Relaxed structures: WMoS2Se2

Biaxial strain was applied to WMoS2Se2 in the (0001) plane. Positive strain is tensile. The atoms and the rest of the lattice relaxed, so that the only stress is the imposed one.

WMoS2Se2 (P3m1), +1% biaxial strain in the (0001) plane, relaxed in PBE+D3(BJ) (VASP):
{"group": "P3m1", "cell": {"a": 3.246, "c": 12.396}, "sites": [["Mo", "1a", 0, 0, 0.2403], ["S", "1a", 0, 0, 0.8832], ["S", "1c", "2/3", "1/3", 0.1177], ["Se", "1a", 0, 0, 0.6218], ["Se", "1c", "2/3", "1/3", 0.3773], ["W", "1c", "2/3", "1/3", 0.7598]]}

WMoS2Se2 (P3m1), +2% biaxial strain in the (0001) plane, relaxed in PBE+D3(BJ) (VASP):
{"group": "P3m1", "cell": {"a": 3.279, "c": 12.352}, "sites": [["Mo", "1a", 0, 0, 0.2403], ["S", "1a", 0, 0, 0.8827], ["S", "1c", "2/3", "1/3", 0.1182], ["Se", "1a", 0, 0, 0.6223], ["Se", "1c", "2/3", "1/3", 0.3769], ["W", "1c", "2/3", "1/3", 0.7597]]}

WMoS2Se2 (P3m1), +3% biaxial strain in the (0001) plane, relaxed in PBE+D3(BJ) (VASP):
{"group": "P3m1", "cell": {"a": 3.311, "c": 12.309}, "sites": [["Mo", "1a", 0, 0, 0.2404], ["S", "1a", 0, 0, 0.8821], ["S", "1c", "2/3", "1/3", 0.1186], ["Se", "1a", 0, 0, 0.6227], ["Se", "1c", "2/3", "1/3", 0.3766], ["W", "1c", "2/3", "1/3", 0.7597]]}

WMoS2Se2 (P3m1), +3% biaxial strain in the (0001) plane, other dimensions held, relaxed in PBE+D3(BJ) (VASP):
{"group": "P3m1", "cell": {"a": 3.311, "c": 12.44}, "sites": [["Mo", "1a", 0, 0, 0.2405], ["S", "1a", 0, 0, 0.8809], ["S", "1c", "2/3", "1/3", 0.1199], ["Se", "1a", 0, 0, 0.6239], ["Se", "1c", "2/3", "1/3", 0.3754], ["W", "1c", "2/3", "1/3", 0.7595]]}
